Relaxed structures: Co3Ni

In Co3Ni at 8 GPa, every Co atom was replaced by Fe or Rh. Each began in the structure of Co3Ni, and the atoms and the lattice relaxed at 8 GPa within its symmetry.

Fe3Ni (P63/mmc), at 8 GPa, spin-polarized, relaxed in PBEsol (VASP):
{"group": "P6_3/mmc", "cell": {"a": 4.835, "c": 3.882}, "sites": [["Fe", "6h", 0.1648, 0.3296, 0.25], ["Ni", "2d", "1/3", "2/3", 0.75]]}

Rh3Ni (P63/mmc), at 8 GPa, spin-polarized, relaxed in PBEsol (VASP):
{"group": "P6_3/mmc", "cell": {"a": 5.237, "c": 4.23}, "sites": [["Ni", "2d", "1/3", "2/3", 0.75], ["Rh", "6h", 0.1691, 0.3381, 0.25]]}
